Relaxed structures: PbSnO2

Sheets with different numbers of (001) layers were taken from layered PbSnO2, stacked as in the bulk. Indices refer to the conventional cell of the ordered crystal (Pmma). On the tetragonal axes of the simpler crystal in which Sn and Pb aren't told apart, (001) is of the type {001}. Each sheet stands free in vacuum, and its atoms and in-plane lattice relaxed.

PbSnO2 (Pmma), relaxed in r2SCAN+rVV10 (VASP):
{"group": "Pmma", "cell": {"a": 5.499, "b": 5.492, "c": 4.972}, "sites": [["O", "4g", 0, 0.2412, 0], ["Pb", "2f", 0.25, 0.5, 0.7475], ["Sn", "2e", 0.25, 0, 0.2191]]}

PbSnO2 (Pmma), relaxed in rev-vdW-DF2 (VASP):
{"group": "Pmma", "cell": {"a": 5.558, "b": 5.553, "c": 5.02}, "sites": [["O", "4g", 0, 0.2415, 0], ["Pb", "2f", 0.25, 0.5, 0.7504], ["Sn", "2e", 0.25, 0, 0.2199]]}

A sheet of PbSnO2 (Pmma), 1 layer, relaxed in r2SCAN+rVV10 (VASP):
8
Lattice="5.4447 0 0 0 5.4248 0 0 0 15.5067" pbc="T T F"
Pb 2.722 4.069 6.471
Sn 0 1.356 6.638
O 1.316 0 7.753
O 4.129 0 7.753
O 1.316 2.712 7.753
O 4.129 2.712 7.753
Sn 0 4.069 8.869
Pb 2.722 1.356 9.036

A sheet of PbSnO2 (Pmma), 1 layer, relaxed in rev-vdW-DF2 (VASP):
8
Lattice="5.5119 0 0 0 5.4944 0 0 0 15.5067" pbc="T T F"
Pb 2.756 4.121 6.477
Sn 0 1.374 6.625
O 1.333 0 7.753
O 4.179 0 7.753
O 1.333 2.747 7.753
O 4.179 2.747 7.753
Sn 0 4.121 8.882
Pb 2.756 1.374 9.03

A sheet of PbSnO2 (Pmma), 2 layers, relaxed in r2SCAN+rVV10 (VASP):
16
Lattice="5.4643 0 0 0 5.4575 0 0 0 20.5282" pbc="T T F"
Pb 2.732 4.093 6.454
Sn 0 1.364 6.626
O 1.319 2.733 7.73
O 4.145 2.733 7.73
O 1.319 5.454 7.73
O 4.145 5.454 7.73
Sn 0 4.093 8.836
Pb 2.732 1.364 8.997
Pb 2.732 4.093 11.531
Sn 0 1.364 11.693
O 1.319 0.004 12.798
O 4.145 0.004 12.798
O 1.319 2.725 12.798
O 4.145 2.725 12.798
Sn 0 4.093 13.902
Pb 2.732 1.364 14.074

A sheet of PbSnO2 (Pmma), 2 layers, relaxed in rev-vdW-DF2 (VASP):
16
Lattice="5.5284 0 0 0 5.5223 0 0 0 20.5282" pbc="T T F"
Pb 2.764 4.142 6.443
Sn 0 1.381 6.596
O 1.336 2.765 7.714
O 4.192 2.765 7.714
O 1.336 5.519 7.714
O 4.192 5.519 7.714
Sn 0 4.142 8.832
Pb 2.764 1.381 8.977
Pb 2.764 4.142 11.551
Sn 0 1.381 11.696
O 1.336 0.004 12.814
O 4.192 0.004 12.814
O 1.336 2.758 12.814
O 4.192 2.758 12.814
Sn 0 4.142 13.932
Pb 2.764 1.381 14.085
